Relaxed structures: Cd5S4Se

Films of Cd5S4Se with (11-20) faces were cut to different thicknesses. Each has the bulk's composition, and bare surfaces. Indices refer to the conventional cell of the ordered crystal (R3m). On the cubic axes of the simpler crystal in which S and Se aren't told apart, (11-20) is of the type {110}. The in-plane lattice was held at the bulk's, and all atoms relaxed.

The (11-20) surface of Cd5S4Se (R3m), 4.2 Å film, relaxed in PBE:
20
Lattice="17.4467 0 0 -1.0242 7.2496 0 0 0 15.1142" pbc="T T F"
Se 7.323 4.554 6.153
S 11.445 0.265 6.374
S 4.253 1.592 6.367
S 14.525 3.124 6.377
S 0.158 5.981 6.376
Cd 13.705 0.918 7.206
Cd 6.504 2.298 7.202
Cd 16.783 3.779 7.213
Cd 9.62 5.282 7.167
Cd 2.413 6.641 7.216
Cd 17.295 0.154 7.901
Cd 10.132 1.658 7.947
Cd 2.926 3.016 7.898
Cd 13.193 4.543 7.908
Cd 5.992 5.923 7.912
S 0.67 2.357 8.738
S 10.933 3.889 8.74
S 3.741 5.217 8.747
S 14.013 6.749 8.737
Se 7.835 0.929 8.962

The (11-20) surface of Cd5S4Se (R3m), 6.3 Å film, relaxed in PBE:
30
Lattice="17.4467 0 0 -1.0242 7.2496 0 0 0 17.2277" pbc="T T F"
Se 7.181 4.747 6.226
S 11.38 0.341 6.406
S 4.063 1.76 6.399
S 14.411 3.234 6.411
S 0.026 6.115 6.409
Cd 6.441 2.332 6.822
Cd 13.747 0.894 6.898
Cd 16.78 3.785 6.901
Cd 9.646 5.252 6.884
Cd 2.396 6.667 6.904
Se 7.822 0.977 8.614
Cd 10.498 1.329 8.614
S 0.608 2.403 8.614
Cd 3.177 2.739 8.614
S 10.919 3.892 8.614
Cd 13.496 4.218 8.614
S 3.68 5.288 8.614
Cd 6.265 5.59 8.614
S 13.995 6.765 8.614
Cd -0.884 7.099 8.614
Cd 13.747 0.894 10.329
Cd 16.78 3.785 10.327
Cd 9.646 5.252 10.344
Cd 2.396 6.667 10.324
Cd 6.441 2.332 10.405
S 11.38 0.341 10.821
S 4.063 1.76 10.829
S 14.411 3.234 10.817
S 0.026 6.115 10.819
Se 7.181 4.747 11.001

The (11-20) surface of Cd5S4Se (R3m), 8.5 Å film, relaxed in PBE:
40
Lattice="17.4467 0 0 -1.0242 7.2496 0 0 0 19.3413" pbc="T T F"
Se 7.21 4.72 6.123
S 11.387 0.337 6.388
S 4.074 1.749 6.373
S 14.433 3.222 6.387
S 0.018 6.106 6.386
Cd 6.422 2.373 6.922
Cd 13.712 0.932 7.038
Cd 16.759 3.813 7.045
Cd 9.601 5.288 7.001
Cd 2.345 6.703 7.029
Cd 13.433 4.295 8.448
Cd 6.167 5.681 8.359
Cd 10.419 1.41 8.459
Cd 3.13 2.802 8.471
Cd -0.96 7.17 8.463
Se 7.775 1.015 8.701
S 0.589 2.435 8.713
S 10.891 3.938 8.687
S 3.635 5.324 8.687
S 13.95 6.807 8.718
S 14.462 3.182 10.623
Se 7.263 4.64 10.64
S 0.077 6.06 10.629
S 11.403 0.313 10.654
S 4.147 1.699 10.654
Cd 13.945 0.67 10.893
Cd -0.448 3.546 10.878
Cd 9.906 5.035 10.883
Cd 2.618 6.427 10.871
Cd 6.679 2.056 10.983
Cd 17.271 0.189 12.296
Cd 10.113 1.664 12.34
Cd 2.857 3.078 12.312
Cd 13.2 4.557 12.303
Cd 5.91 5.998 12.419
S 0.531 2.481 12.955
S 10.875 3.962 12.954
S 3.562 5.374 12.968
S 13.921 6.846 12.954
Se 7.722 1.095 13.219
